Crystal record: CaZn3F8 (Pm-3m)

CaZn3F8 was built from CaF2 (Fm-3m) by replacing 75% of the Ca by Zn in an ordered pattern.

How was it computed?
Structure relaxed by r2SCAN in our DFT code. Also run on that structure: the hybrid HSE06@PBE (GPAW). Relaxed separately: PBEsol (GPAW) and the machine-learned potential SevenNet-0.

Computing times, on virtual CPUs of a shared Intel Xeon (Granite Rapids) server
Method | k-points | One run
r2SCAN (our DFT code) | 4×4×4 | not given
r2SCAN (VASP) | 4×4×4 | not given
PBEsol (GPAW) | 4×4×4 | 54 s on 2 CPUs
rSCAN (VASP) | 4×4×4 | not given
HSE06@PBE (GPAW) | 3×3×3 | 1.8 min on 2 CPUs
SevenNet-0 | n/a | under 1 s on 1 CPU
One run is the wall time to compute the 12-atom cell from scratch, at fixed geometry with those k-points, plus any analysis of its bands, orbitals and charges, which differs between methods.

A machine-learned potential finds that this structure, once disturbed, distorts and gains at least 84 meV per atom.

What does the calculation predict?
Property | r2SCAN | HSE06@PBE | PBEsol | SevenNet-0
Band gap (eV) | 4.62 | 6.09 | 3.72 | n/a
Formation energy (eV/atom) | −2.874 | n/a | −2.580 | −2.563
Volume per atom (Å³) | 11.06 | n/a | 11.06 | 11.57
Harmonic-mean electron mass (m_e) | 0.454 | n/a | 0.435 | n/a
Harmonic-mean hole mass (m_e) | 2.14 | n/a | 2.15 | n/a

In r2SCAN the gap is indirect; the valence edge is mainly F p and Zn d; the conduction edge is mainly Zn s and F s.

What is known of its stability?
At 0 K, PBEsol finds it unstable against strain.

Where are the atoms?
data_CaZn3F8
_symmetry_space_group_name_H-M 'Pm-3m'
_symmetry_Int_Tables_number 221
_cell_length_a 5.101
_cell_length_b 5.101
_cell_length_c 5.101
_cell_angle_alpha 90
_cell_angle_beta 90
_cell_angle_gamma 90
loop_
_atom_site_label
_atom_site_fract_x
_atom_site_fract_y
_atom_site_fract_z
F1 0.2424 0.2424 0.2424
Zn1 0 0 0.5
Ca1 0.5 0.5 0.5

Ca has 8 F at 2.28 Å; Zn has 8 F at 2.19 Å.